Monoclinic CuSb4AlTe8 from first principles

The starting structure is that of SnSb2Te4 (R-3m), with Sn replaced by equal parts of Cu and Al in one ordered arrangement.

rev-vdW-DF2: plane-wave DFT (Quantum ESPRESSO), gave the structure

Computing times, on virtual CPUs of a shared server
Method | k-points | One run
rev-vdW-DF2 (Quantum ESPRESSO) | 6×4×6 | 4.6 min on 16 CPUs
HSE06 (VASP) | 3×2×3 | not given
One run is the wall time to compute the 14-atom cell from scratch, at fixed geometry with those k-points, plus any analysis of its bands, orbitals and charges, which differs between methods.

data_CuSb4AlTe8
_symmetry_space_group_name_H-M 'C2/m'
_symmetry_Int_Tables_number 12
_cell_length_a 26.789
_cell_length_b 4.24
_cell_length_c 7.314
_cell_angle_alpha 90
_cell_angle_beta 95.32
_cell_angle_gamma 90
loop_
_atom_site_label
_atom_site_fract_x
_atom_site_fract_y
_atom_site_fract_z
Al1 0 0.5 0.5
Cu1 0 0 0
Sb1 0.1294 0 0.7075
Sb2 0.6386 0 0.2159
Te1 0.3011 0 0.4309
Te2 0.1999 0 0.0618
Te3 0.0558 0 0.3465
Te4 0.445 0 0.1495

Al has 6 Te at 2.84 to 2.88 Å; Cu has 6 Te at 2.82 to 2.86 Å; Sb has 6 Te at 2.92 to 3.32 Å.

Property | rev-vdW-DF2
Formation energy (eV/atom) | −0.125
Volume per atom (Å³) | 29.54

It has no band gap in rev-vdW-DF2.